Relaxed structures: CeCu2SiGe

Biaxial strain was applied to CeCu2SiGe in the (100) plane. Positive strain is tensile. The atoms and the rest of the lattice relaxed, so that the only stress is the imposed one.

CeCu2SiGe (I4mm), -1.6% biaxial strain in the (100) plane, relaxed in PBEsol:
{"group": "Imm2", "cell": {"a": 4.003, "b": 4.111, "c": 9.681}, "sites": [["Ce", "2b", 0, 0.5, 0.9987], ["Cu", "2a", 0, 0, 0.2557], ["Cu", "2a", 0, 0, 0.752], ["Ge", "2b", 0, 0.5, 0.6194], ["Si", "2b", 0, 0.5, 0.3742]]}

CeCu2SiGe (I4mm), -0.8% biaxial strain in the (100) plane, relaxed in PBEsol:
{"group": "Imm2", "cell": {"a": 4.036, "b": 4.089, "c": 9.76}, "sites": [["Ce", "2a", 0, 0, 0.9987], ["Cu", "2b", 0, 0.5, 0.2547], ["Cu", "2b", 0, 0.5, 0.753], ["Ge", "2a", 0, 0, 0.6192], ["Si", "2a", 0, 0, 0.3744]]}

CeCu2SiGe (I4mm), +0.8% biaxial strain in the (100) plane, spin-polarized, relaxed in PBEsol:
{"group": "Imm2", "cell": {"a": 4.048, "b": 4.101, "c": 9.917}, "sites": [["Ce", "2b", 0, 0.5, 0.0015], ["Cu", "2a", 0, 0, 0.2469], ["Cu", "2a", 0, 0, 0.7452], ["Ge", "2b", 0, 0.5, 0.3812], ["Si", "2b", 0, 0.5, 0.6251]]}

CeCu2SiGe (I4mm), +1.6% biaxial strain in the (100) plane, spin-polarized, relaxed in PBEsol:
{"group": "Imm2", "cell": {"a": 4.027, "b": 4.134, "c": 9.996}, "sites": [["Ce", "2b", 0, 0.5, 0.0015], ["Cu", "2a", 0, 0, 0.2477], ["Cu", "2a", 0, 0, 0.7444], ["Ge", "2b", 0, 0.5, 0.3815], ["Si", "2b", 0, 0.5, 0.6249]]}

CeCu2SiGe (I4mm), +1.6% biaxial strain in the (100) plane, other dimensions held, spin-polarized, relaxed in PBEsol:
{"group": "Imm2", "cell": {"a": 4.068, "b": 4.134, "c": 9.996}, "sites": [["Ce", "2b", 0, 0.5, 0.0016], ["Cu", "2a", 0, 0, 0.2469], ["Cu", "2a", 0, 0, 0.745], ["Ge", "2b", 0, 0.5, 0.3812], ["Si", "2b", 0, 0.5, 0.6253]]}
